Relaxed structures: TaNb3Al12

In TaNb3Al12, one Nb atom in 6 (site 2 of 2) was replaced by Ti, V or Zr. All runs used one cell of 32 atoms, in which the atoms and the lattice relaxed.

Ti substituting for Nb (site 2 of 2) in TaNb3Al12 (Pmmm), 1 in 6, relaxed in PBE (VASP):
{"group": "Cmmm", "cell": {"a": 7.702, "b": 17.241, "c": 7.701}, "sites": [["Al", "4i", 0, 0.2493, 0], ["Al", "4j", 0, 0.2505, 0.5], ["Al", "8n", 0, 0.1244, 0.2503], ["Al", "8n", 0, 0.3754, 0.2496], ["Al", "8o", 0.2486, 0, 0.2522], ["Al", "8p", 0.2498, 0.3755, 0], ["Al", "8q", 0.2493, 0.1245, 0.5], ["Nb", "2c", 0, 0.5, 0.5], ["Nb", "8m", 0.25, 0.25, 0.2499], ["Ta", "2a", 0, 0, 0], ["Ta", "2b", 0, 0.5, 0], ["Ti", "2d", 0, 0, 0.5]]}

V substituting for Nb (site 2 of 2) in TaNb3Al12 (Pmmm), 1 in 6, relaxed in PBE (VASP):
{"group": "Cmmm", "cell": {"a": 7.685, "b": 17.162, "c": 7.687}, "sites": [["Al", "4i", 0, 0.2498, 0], ["Al", "4j", 0, 0.2504, 0.5], ["Al", "8n", 0, 0.1239, 0.2514], ["Al", "8n", 0, 0.3756, 0.25], ["Al", "8o", 0.2464, 0, 0.2543], ["Al", "8p", 0.2499, 0.1243, 0], ["Al", "8q", 0.2483, 0.124, 0.5], ["Nb", "2c", 0, 0.5, 0.5], ["Nb", "8m", 0.25, 0.25, 0.2505], ["Ta", "2a", 0, 0, 0], ["Ta", "2b", 0, 0.5, 0], ["V", "2d", 0, 0, 0.5]]}

Zr substituting for Nb (site 2 of 2) in TaNb3Al12 (Pmmm), 1 in 6, relaxed in PBE (VASP):
{"group": "Cmmm", "cell": {"a": 7.731, "b": 17.335, "c": 7.727}, "sites": [["Al", "4i", 0, 0.2495, 0], ["Al", "4j", 0, 0.2498, 0.5], ["Al", "8n", 0, 0.1257, 0.2478], ["Al", "8n", 0, 0.3749, 0.2491], ["Al", "8o", 0.2473, 0.5, 0.2482], ["Al", "8p", 0.2494, 0.3751, 0], ["Al", "8q", 0.2482, 0.3742, 0.5], ["Nb", "2c", 0, 0.5, 0.5], ["Nb", "8m", 0.25, 0.25, 0.2492], ["Ta", "2a", 0, 0, 0], ["Ta", "2b", 0, 0.5, 0], ["Zr", "2d", 0, 0, 0.5]]}
